NaHfGa8 (C2/m)

This crystal was derived from SrHfGa8 (C2/m; itself made from EuGa4 by substitution) by replacing Sr by Ca, then replacing Ca by Na.

GPAW relaxed the cell in PBEsol, with GPAW's PBE PAW data sets, plane waves to 500 eV, Gaussian smearing of 0.1 eV. A copy was also relaxed with the machine-learned potential PET-OMAD-S.

Computing times, on virtual CPUs of a shared server
Method | k-points | One run
PBEsol (GPAW) | 8×8×5 | 3.9 min on 4 CPUs
rSCAN (GPAW) | 8×8×5 | 8 min on 8 CPUs
PET-OMAD-S | n/a | under 1 s on 1 CPU
One run is the wall time to compute the 10-atom cell from scratch, at fixed geometry with those k-points, plus any analysis of its bands, orbitals and charges, which differs between methods.

The cell's proportions changed by 33% as it relaxed. The density of states is a broadened average over interpolated bands, and can be 20% or more from the value at the Fermi level itself.

The crystal is monoclinic (C2/m). Its primitive cell in extended XYZ format, in Å:
10
Lattice="6.5064 -2.2475 0.5742 6.5064 2.2475 0.5742 -2.988 0 6.1842" pbc="T T T"
Ga 2.597 0 4.944
Ga 7.776 0 5.047
Ga -0.14 0 5.689
Ga 5.081 0 5.853
Ga 4.944 0 1.48
Ga 10.165 0 1.644
Ga 2.249 0 2.286
Ga 7.428 0 2.389
Na -1.494 0 3.092
Hf 0 0 0

Formation energy (eV/atom): PBEsol gives −0.096, PET-OMAD-S gives −0.093
Volume per atom (Å³): PBEsol gives 18.86, PET-OMAD-S gives 18.56
Bulk modulus (GPa): PET-OMAD-S gives 56
Density of states at E_F (states/eV per atom): PBEsol gives 0.34

It has no band gap in PBEsol, and the states at the Fermi level are mainly Ga p and Hf d.

At 0 K, PET-OMAD-S finds it unstable, with imaginary vibration in a supercell of 80 atoms (down to 27i cm⁻¹).